Relaxed structures: GeSi5

One point defect at a time was put into GeSi5: Si vacancy (site 5 of 6); Ge-on-Si antisite (site 6 of 6); Ge vacancy (site 2 of 2). The perfect cell has 48 atoms. Its lattice was held, and the atoms relaxed.

GeSi5 (R3), relaxed in PBEsol:
{"group": "R3", "cell": {"a": 6.666, "c": 19.094}, "sites": [["Ge", "3a", 0, 0, 0.1872], ["Ge", "3a", 0, 0, 0.8551], ["Si", "3a", 0, 0, 0.3132], ["Si", "3a", 0, 0, 0.521], ["Si", "3a", 0, 0, 0.6454], ["Si", "3a", 0, 0, 0.9812], ["Si", "9b", 0, 0.6655, 0.0209], ["Si", "9b", 0.0009, 0.6718, 0.4781]]}

A neutral Si vacancy (site 5 of 6) in GeSi5 (R3), 48-atom cell, spin-polarized, relaxed in PBEsol:
{"group": "R3", "cell": {"a": 13.331, "c": 19.094}, "sites": [["Ge", "3a", 0, 0, 0.1438], ["Ge", "3a", 0, 0, 0.8163], ["Ge", "9b", 0.0132, 0.5055, 0.1445], ["Ge", "9b", 0.1726, 0.3474, 0.1469], ["Si", "3a", 0, 0, 0.0177], ["Si", "3a", 0, 0, 0.3692], ["Si", "3a", 0, 0, 0.6914], ["Si", "9b", 0.0001, 0.1694, 0.9798], ["Si", "9b", 0.0003, 0.4998, 0.478], ["Si", "9b", 0.0003, 0.1607, 0.3129], ["Si", "9b", 0.0005, 0.1253, 0.519], ["Si", "9b", 0.0007, 0.4996, 0.0175], ["Si", "9b", 0.0007, 0.6655, 0.5214], ["Si", "9b", 0.0012, 0.1715, 0.1888], ["Si", "9b", 0.0012, 0.6678, 0.979], ["Si", "9b", 0.0028, 0.5016, 0.3533], ["Si", "9b", 0.1608, 0.4923, 0.5228], ["Si", "9b", 0.163, 0.0003, 0.6431], ["Si", "9b", 0.1674, 0.3366, 0.0205]]}

A neutral Ge-on-Si antisite (site 6 of 6) in GeSi5 (R3), 48-atom cell, relaxed in PBEsol:
{"group": "R3", "cell": {"a": 13.331, "c": 19.094}, "sites": [["Ge", "3a", 0, 0, 0.1452], ["Ge", "3a", 0, 0, 0.3548], ["Ge", "3a", 0, 0, 0.8127], ["Ge", "9b", 0.0001, 0.5001, 0.145], ["Ge", "9b", 0.1667, 0.8332, 0.1459], ["Si", "3a", 0, 0, 0.019], ["Si", "3a", 0, 0, 0.481], ["Si", "3a", 0, 0, 0.6868], ["Si", "9b", 0.0001, 0.6671, 0.979], ["Si", "9b", 0.0002, 0.5001, 0.4789], ["Si", "9b", 0.0003, 0.6645, 0.5219], ["Si", "9b", 0.0005, 0.1649, 0.5223], ["Si", "9b", 0.0007, 0.5003, 0.6867], ["Si", "9b", 0.0009, 0.1667, 0.646], ["Si", "9b", 0.002, 0.1691, 0.8553], ["Si", "9b", 0.1647, 0.4975, 0.9784], ["Si", "9b", 0.1665, 0.8331, 0.6879], ["Si", "9b", 0.1666, 0.4996, 0.6457], ["Si", "9b", 0.1667, 0.4976, 0.8549], ["Si", "9b", 0.1669, 0.334, 0.3523]]}

A neutral Ge vacancy (site 2 of 2) in GeSi5 (R3), 48-atom cell, spin-polarized, relaxed in PBEsol:
{"group": "R3", "cell": {"a": 13.331, "c": 19.094}, "sites": [["Ge", "3a", 0, 0, 0.8119], ["Ge", "9b", 0.0126, 0.5054, 0.8121], ["Ge", "9b", 0.1659, 0.3333, 0.4773], ["Si", "3a", 0, 0, 0.0355], ["Si", "3a", 0, 0, 0.359], ["Si", "3a", 0, 0, 0.4823], ["Si", "3a", 0, 0, 0.6858], ["Si", "9b", 0.0004, 0.4995, 0.6852], ["Si", "9b", 0.0007, 0.1688, 0.6465], ["Si", "9b", 0.0009, 0.1616, 0.98], ["Si", "9b", 0.0019, 0.6674, 0.6455], ["Si", "9b", 0.0025, 0.6691, 0.8546], ["Si", "9b", 0.0027, 0.5015, 0.0174], ["Si", "9b", 0.0066, 0.1752, 0.8558], ["Si", "9b", 0.1299, 0.0022, 0.1851], ["Si", "9b", 0.1633, 0.0012, 0.3094], ["Si", "9b", 0.1658, 0.4957, 0.1894], ["Si", "9b", 0.1673, 0.3365, 0.6885], ["Si", "9b", 0.1733, 0.348, 0.8132]]}
